Relaxed structures: Hf2TiV2Se10

In Hf2TiV2Se10, every Ti atom was replaced by Sn or W. Each began in the structure of Hf2TiV2Se10, and the atoms and the lattice relaxed within its symmetry.

Hf2TiV2Se10 (P-3m1), spin-polarized, relaxed in LDA (our DFT code):
{"group": "P-3m1", "cell": {"a": 3.475, "c": 29.106}, "sites": [["Hf", "2c", 0, 0, 0.2036], ["Se", "2d", "1/3", "2/3", 0.0523], ["Se", "2d", "1/3", "2/3", 0.2607], ["Se", "2d", "1/3", "2/3", 0.4545], ["Se", "2d", "1/3", "2/3", 0.6461], ["Se", "2d", "1/3", "2/3", 0.8533], ["Ti", "1a", 0, 0, 0], ["V", "2c", 0, 0, 0.4041]]}

Hf2TiV2Se10 (P-3m1), spin-polarized, relaxed in r2SCAN+rVV10 (VASP):
{"group": "P-3m1", "cell": {"a": 3.605, "c": 30.256}, "sites": [["Hf", "2c", 0, 0, 0.2039], ["Se", "2d", "1/3", "2/3", 0.0496], ["Se", "2d", "1/3", "2/3", 0.2574], ["Se", "2d", "1/3", "2/3", 0.4524], ["Se", "2d", "1/3", "2/3", 0.6436], ["Se", "2d", "1/3", "2/3", 0.8496], ["Ti", "1a", 0, 0, 0], ["V", "2c", 0, 0, 0.4043]]}

Hf2SnV2Se10 (P-3m1), spin-polarized, unstable to distortion according to a learned potential, relaxed in LDA (our DFT code):
{"group": "P-3m1", "cell": {"a": 3.574, "c": 29.161}, "sites": [["Hf", "2c", 0, 0, 0.2097], ["Se", "2d", "1/3", "2/3", 0.0567], ["Se", "2d", "1/3", "2/3", 0.2652], ["Se", "2d", "1/3", "2/3", 0.4553], ["Se", "2d", "1/3", "2/3", 0.6417], ["Se", "2d", "1/3", "2/3", 0.8455], ["Sn", "1a", 0, 0, 0], ["V", "2c", 0, 0, 0.4065]]}

Hf2WV2Se10 (P-3m1), spin-polarized, unstable to distortion according to a learned potential, relaxed in LDA (our DFT code) (doubtful):
{"group": "P-3m1", "cell": {"a": 3.434, "c": 29.425}, "sites": [["Hf", "2c", 0, 0, 0.2038], ["Se", "2d", "1/3", "2/3", 0.0541], ["Se", "2d", "1/3", "2/3", 0.2608], ["Se", "2d", "1/3", "2/3", 0.4545], ["Se", "2d", "1/3", "2/3", 0.6464], ["Se", "2d", "1/3", "2/3", 0.8534], ["V", "2c", 0, 0, 0.404], ["W", "1a", 0, 0, 0]]}

Hf2WV2Se10 (P-3m1), spin-polarized, unstable to distortion according to a learned potential, relaxed in r2SCAN+rVV10 (VASP):
{"group": "P-3m1", "cell": {"a": 3.563, "c": 30.57}, "sites": [["Hf", "2c", 0, 0, 0.2027], ["Se", "2d", "1/3", "2/3", 0.0507], ["Se", "2d", "1/3", "2/3", 0.2559], ["Se", "2d", "1/3", "2/3", 0.4513], ["Se", "2d", "1/3", "2/3", 0.6451], ["Se", "2d", "1/3", "2/3", 0.851], ["V", "2c", 0, 0, 0.4031], ["W", "1a", 0, 0, 0]]}
